Relaxed structures: InGaAl2O6

One point defect at a time was put into InGaAl2O6: In-on-Ga antisite; Ga-on-In antisite; O interstitial. The perfect cell has 40 atoms. Its lattice was held, and the atoms relaxed.

A neutral O interstitial in InGaAl2O6 (R3), 40-atom cell, relaxed in PBEsol (Quantum ESPRESSO):
41
Lattice="-5.019 -2.8977 4.4451 -5.019 2.8977 -4.4451 0 -5.7955 -4.4451" pbc="T T T"
Al -4.991 -2.886 -6.851
O -4.297 -1.503 -5.654
O -4.206 -4.143 -5.604
O -6.561 -2.999 -5.626
Al -7.472 -4.372 -4.702
Al -2.53 -4.293 -4.702
Al -4.983 0.015 -4.748
In -5.036 -2.886 -3.976
O -3.606 -0.271 -3.495
O -8.41 -5.532 -3.378
O -3.35 -5.502 -3.435
O -6.035 -4.594 -3.362
O -8.013 -3.017 -3.368
O -3.051 -3.002 -3.397
O -5.933 -1.144 -3.391
O -5.52 1.358 -3.336
O -1.009 -4.462 -3.22
Al -4.942 -5.801 -2.456
Al -2.536 -1.487 -2.547
Al -7.457 -1.506 -2.411
Ga -7.499 -4.377 -1.908
Ga -2.448 -4.332 -1.877
Ga -4.994 0.008 -1.913
O -2.307 0.204 -1.739
O -4.028 -7.061 -1.246
O -6.524 -5.911 -1.185
O -4.278 -4.405 -1.228
O -6.604 -2.778 -1.205
O -1.627 -2.659 -1.202
O -8.985 -1.589 -1.222
O -4.047 -1.579 -1.239
O -6.801 -0.079 -1.188
O -1.218 0.036 -0.762
Al -4.98 -2.911 -0.301
In -4.957 -5.798 0.45
In -7.462 -1.495 0.515
In -2.47 -1.484 0.481
O -3.487 -3.18 1.027
O -5.884 -4.046 1.084
O -5.449 -1.541 1.052
Ga -4.776 -2.905 2.462
